Trigonal Al3InGa4As8 from first principles

Al3InGa4As8 was built from InGaAs2 (P3m1; itself made from GaAs by substitution) by replacing 75% of the In by Al in an ordered pattern.

We optimised the atoms and lattice with plane-wave PBE, keeping the symmetry. We then ran r2SCAN on the result. For comparison we relaxed it with the machine-learned potential PET-MAD-S 1.6.

Computing times, on virtual CPUs of a shared Intel Xeon (Granite Rapids) server
Method | k-points | One run
PBE | 4×4×4 | 3.2 min on 1 CPU
r2SCAN | 4×4×4 | 90 s on 1 CPU
PET-MAD-S 1.6 | n/a | under 1 s on 1 CPU
One run is the wall time to compute the 16-atom cell from scratch, at fixed geometry with those k-points, plus any analysis of its bands, orbitals and charges, which differs between methods.

data_Al3InGa4As8
_symmetry_space_group_name_H-M 'P3m1'
_symmetry_Int_Tables_number 156
_cell_length_a 8.17
_cell_length_b 8.17
_cell_length_c 6.724
_cell_angle_alpha 90
_cell_angle_beta 90
_cell_angle_gamma 120
loop_
_atom_site_label
_atom_site_fract_x
_atom_site_fract_y
_atom_site_fract_z
Ga1 0 0 0.5006
Ga2 0.5023 0.0045 0.5004
As1 0.332 0.166 0.3708
As2 0.3333 0.6667 0.3952
As3 0 0 0.8745
As4 0.508 0.0161 0.8704
Al1 0.3327 0.1663 0.9987
In1 0.3333 0.6667 0.001

Al has 4 As at 2.46 to 2.50 Å; In has 4 As at 2.62 to 2.65 Å; Ga has 4 As at 2.49 to 2.51 Å.

Band gap (eV): PBE gives 0.34, r2SCAN gives 0.76
Formation energy (eV/atom): PBE gives −0.371, PET-MAD-S 1.6 gives −0.480
Volume per atom (Å³): PBE gives 24.29, PET-MAD-S 1.6 gives 23.54
Bulk modulus (GPa): PET-MAD-S 1.6 gives 65
Harmonic-mean electron mass (m_e): PBE gives 0.036
Harmonic-mean hole mass (m_e): PBE gives 0.09

In PBE the gap is direct in this ordered cell; the valence edge is mainly As p; the conduction edge is mainly Ga s and As s.

At 0 K, PET-MAD-S 1.6 finds no imaginary vibration in a supercell of 32 atoms.